Relaxed structures: MnB4

In MnB4, a fraction x of the Mn atoms was replaced by Fe. Every composition used one cell of 10 atoms with 2 of these sites, and the atoms and the lattice relaxed.

MnB4 (Pnnm), spin-polarized, relaxed in r2SCAN:
{"group": "Pnnm", "cell": {"a": 4.595, "b": 5.333, "c": 2.937}, "sites": [["B", "4g", 0.1657, 0.3693, 0], ["B", "4g", 0.2356, 0.684, 0], ["Mn", "2a", 0, 0, 0]]}

MnB4 (Pnnm), spin-polarized, relaxed in HISS:
{"group": "Pnnm", "cell": {"a": 4.54, "b": 5.307, "c": 2.911}, "sites": [["B", "4g", 0.1636, 0.3757, 0], ["B", "4g", 0.2396, 0.6881, 0], ["Mn", "2a", 0, 0, 0]]}

MnB4 (Pnnm), spin-polarized, relaxed in HSE06:
{"group": "Pnnm", "cell": {"a": 4.558, "b": 5.327, "c": 2.922}, "sites": [["B", "4g", 0.1651, 0.3729, 0], ["B", "4g", 0.2378, 0.6861, 0], ["Mn", "2a", 0, 0, 0]]}

MnFeB8 (P2/m), spin-polarized, relaxed in r2SCAN:
{"group": "P2/m", "cell": {"a": 4.553, "b": 2.973, "c": 5.284, "beta": 90.07}, "sites": [["B", "2m", 0.1632, 0, 0.3705], ["B", "2m", 0.2409, 0, 0.6867], ["B", "2n", 0.2574, 0.5, 0.1844], ["B", "2n", 0.3344, 0.5, 0.8706], ["Fe", "1a", 0, 0, 0], ["Mn", "1h", 0.5, 0.5, 0.5]]}

MnFeB8 (P2/m), spin-polarized, relaxed in HISS:
{"group": "P2/m", "cell": {"a": 4.492, "b": 2.953, "c": 5.262, "beta": 90.02}, "sites": [["B", "2m", 0.1643, 0, 0.375], ["B", "2m", 0.2427, 0, 0.6907], ["B", "2n", 0.256, 0.5, 0.1876], ["B", "2n", 0.3329, 0.5, 0.8761], ["Fe", "1a", 0, 0, 0], ["Mn", "1h", 0.5, 0.5, 0.5]]}

MnFeB8 (P2/m), spin-polarized, relaxed in HSE06:
{"group": "P2/m", "cell": {"a": 4.508, "b": 2.966, "c": 5.28, "beta": 90.05}, "sites": [["B", "2m", 0.165, 0, 0.3728], ["B", "2m", 0.2419, 0, 0.6889], ["B", "2n", 0.2565, 0.5, 0.186], ["B", "2n", 0.3324, 0.5, 0.8736], ["Fe", "1a", 0, 0, 0], ["Mn", "1h", 0.5, 0.5, 0.5]]}

FeB4 (Pnnm), relaxed in r2SCAN:
{"group": "Pnnm", "cell": {"a": 4.511, "b": 5.251, "c": 2.999}, "sites": [["B", "4g", 0.1628, 0.3728, 0], ["B", "4g", 0.2477, 0.6873, 0], ["Fe", "2a", 0, 0, 0]]}

FeB4 (Pnnm), relaxed in HISS:
{"group": "Pnnm", "cell": {"a": 4.436, "b": 5.229, "c": 2.985}, "sites": [["B", "4g", 0.1684, 0.3764, 0], ["B", "4g", 0.2464, 0.6904, 0], ["Fe", "2a", 0, 0, 0]]}

FeB4 (Pnnm), relaxed in HSE06:
{"group": "Pnnm", "cell": {"a": 4.449, "b": 5.248, "c": 3.001}, "sites": [["B", "4g", 0.1689, 0.3749, 0], ["B", "4g", 0.2466, 0.689, 0], ["Fe", "2a", 0, 0, 0]]}
